Relaxed structures: ScAuO2

Biaxial strain was applied to ScAuO2 in the (0001) plane. Positive strain is tensile. Indices refer to the conventional cell of the ordered crystal (R-3m). The atoms and the rest of the lattice relaxed, so that the only stress is the imposed one.

ScAuO2 (R-3m), relaxed in PBEsol (Quantum ESPRESSO):
{"group": "R-3m", "cell": {"a": 3.213, "c": 18.194}, "sites": [["Au", "3a", 0, 0, 0], ["O", "6c", 0, 0, 0.1119], ["Sc", "3b", 0, 0, 0.5]]}

ScAuO2 (R-3m), relaxed in SCAN+rVV10 (VASP):
{"group": "R-3m", "cell": {"a": 3.235, "c": 18.121}, "sites": [["Au", "3a", 0, 0, 0], ["O", "6c", 0, 0, 0.1117], ["Sc", "3b", 0, 0, 0.5]]}

ScAuO2 (R-3m), relaxed in AM05 (SIESTA):
{"group": "R-3m", "cell": {"a": 3.22, "c": 18.271}, "sites": [["Au", "3a", 0, 0, 0], ["O", "6c", 0, 0, 0.1123], ["Sc", "3b", 0, 0, 0.5]]}

ScAuO2 (R-3m), +1% biaxial strain in the (0001) plane, relaxed in r2SCAN (VASP):
{"group": "R-3m", "cell": {"a": 3.278, "c": 18.18}, "sites": [["Au", "3a", 0, 0, 0], ["O", "6c", 0, 0, 0.1124], ["Sc", "3b", 0, 0, 0.5]]}

ScAuO2 (R-3m), +1% biaxial strain in the (0001) plane, relaxed in PBEsol (Quantum ESPRESSO):
{"group": "R-3m", "cell": {"a": 3.245, "c": 18.083}, "sites": [["Au", "3a", 0, 0, 0], ["O", "6c", 0, 0, 0.1124], ["Sc", "3b", 0, 0, 0.5]]}

ScAuO2 (R-3m), +1% biaxial strain in the (0001) plane, relaxed in SCAN+rVV10 (VASP):
{"group": "R-3m", "cell": {"a": 3.267, "c": 18.011}, "sites": [["Au", "3a", 0, 0, 0], ["O", "6c", 0, 0, 0.1122], ["Sc", "3b", 0, 0, 0.5]]}

ScAuO2 (R-3m), +1% biaxial strain in the (0001) plane, relaxed in AM05 (SIESTA):
{"group": "R-3m", "cell": {"a": 3.252, "c": 18.162}, "sites": [["Au", "3a", 0, 0, 0], ["O", "6c", 0, 0, 0.1128], ["Sc", "3b", 0, 0, 0.5]]}

ScAuO2 (R-3m), +2% biaxial strain in the (0001) plane, relaxed in r2SCAN (VASP):
{"group": "R-3m", "cell": {"a": 3.31, "c": 18.073}, "sites": [["Au", "3a", 0, 0, 0], ["O", "6c", 0, 0, 0.1129], ["Sc", "3b", 0, 0, 0.5]]}

ScAuO2 (R-3m), +2% biaxial strain in the (0001) plane, relaxed in PBEsol (Quantum ESPRESSO):
{"group": "R-3m", "cell": {"a": 3.277, "c": 17.973}, "sites": [["Au", "3a", 0, 0, 0], ["O", "6c", 0, 0, 0.1129], ["Sc", "3b", 0, 0, 0.5]]}

ScAuO2 (R-3m), +2% biaxial strain in the (0001) plane, relaxed in SCAN+rVV10 (VASP):
{"group": "R-3m", "cell": {"a": 3.299, "c": 17.897}, "sites": [["Au", "3a", 0, 0, 0], ["O", "6c", 0, 0, 0.1127], ["Sc", "3b", 0, 0, 0.5]]}

ScAuO2 (R-3m), +2% biaxial strain in the (0001) plane, relaxed in AM05 (SIESTA):
{"group": "R-3m", "cell": {"a": 3.285, "c": 18.054}, "sites": [["Au", "3a", 0, 0, 0], ["O", "6c", 0, 0, 0.1134], ["Sc", "3b", 0, 0, 0.5]]}

ScAuO2 (R-3m), +3% biaxial strain in the (0001) plane, relaxed in r2SCAN (VASP):
{"group": "R-3m", "cell": {"a": 3.343, "c": 17.967}, "sites": [["Au", "3a", 0, 0, 0], ["O", "6c", 0, 0, 0.1134], ["Sc", "3b", 0, 0, 0.5]]}

ScAuO2 (R-3m), +3% biaxial strain in the (0001) plane, relaxed in PBEsol (Quantum ESPRESSO):
{"group": "R-3m", "cell": {"a": 3.309, "c": 17.864}, "sites": [["Au", "3a", 0, 0, 0], ["O", "6c", 0, 0, 0.1135], ["Sc", "3b", 0, 0, 0.5]]}

ScAuO2 (R-3m), +3% biaxial strain in the (0001) plane, relaxed in SCAN+rVV10 (VASP):
{"group": "R-3m", "cell": {"a": 3.332, "c": 17.777}, "sites": [["Au", "3a", 0, 0, 0], ["O", "6c", 0, 0, 0.1132], ["Sc", "3b", 0, 0, 0.5]]}

ScAuO2 (R-3m), +3% biaxial strain in the (0001) plane, relaxed in AM05 (SIESTA):
{"group": "R-3m", "cell": {"a": 3.317, "c": 17.948}, "sites": [["Au", "3a", 0, 0, 0], ["O", "6c", 0, 0, 0.1139], ["Sc", "3b", 0, 0, 0.5]]}

ScAuO2 (R-3m), +3% biaxial strain in the (0001) plane, other dimensions held, relaxed in r2SCAN (VASP):
{"group": "R-3m", "cell": {"a": 3.343, "c": 18.288}, "sites": [["Au", "3a", 0, 0, 0], ["O", "6c", 0, 0, 0.1128], ["Sc", "3b", 0, 0, 0.5]]}

ScAuO2 (R-3m), +3% biaxial strain in the (0001) plane, other dimensions held, relaxed in PBEsol (Quantum ESPRESSO):
{"group": "R-3m", "cell": {"a": 3.309, "c": 18.194}, "sites": [["Au", "3a", 0, 0, 0], ["O", "6c", 0, 0, 0.1128], ["Sc", "3b", 0, 0, 0.5]]}

ScAuO2 (R-3m), +3% biaxial strain in the (0001) plane, other dimensions held, relaxed in SCAN+rVV10 (VASP):
{"group": "R-3m", "cell": {"a": 3.332, "c": 18.121}, "sites": [["Au", "3a", 0, 0, 0], ["O", "6c", 0, 0, 0.1126], ["Sc", "3b", 0, 0, 0.5]]}

ScAuO2 (R-3m), +3% biaxial strain in the (0001) plane, other dimensions held, relaxed in AM05 (SIESTA):
{"group": "R-3m", "cell": {"a": 3.317, "c": 18.271}, "sites": [["Au", "3a", 0, 0, 0], ["O", "6c", 0, 0, 0.1133], ["Sc", "3b", 0, 0, 0.5]]}
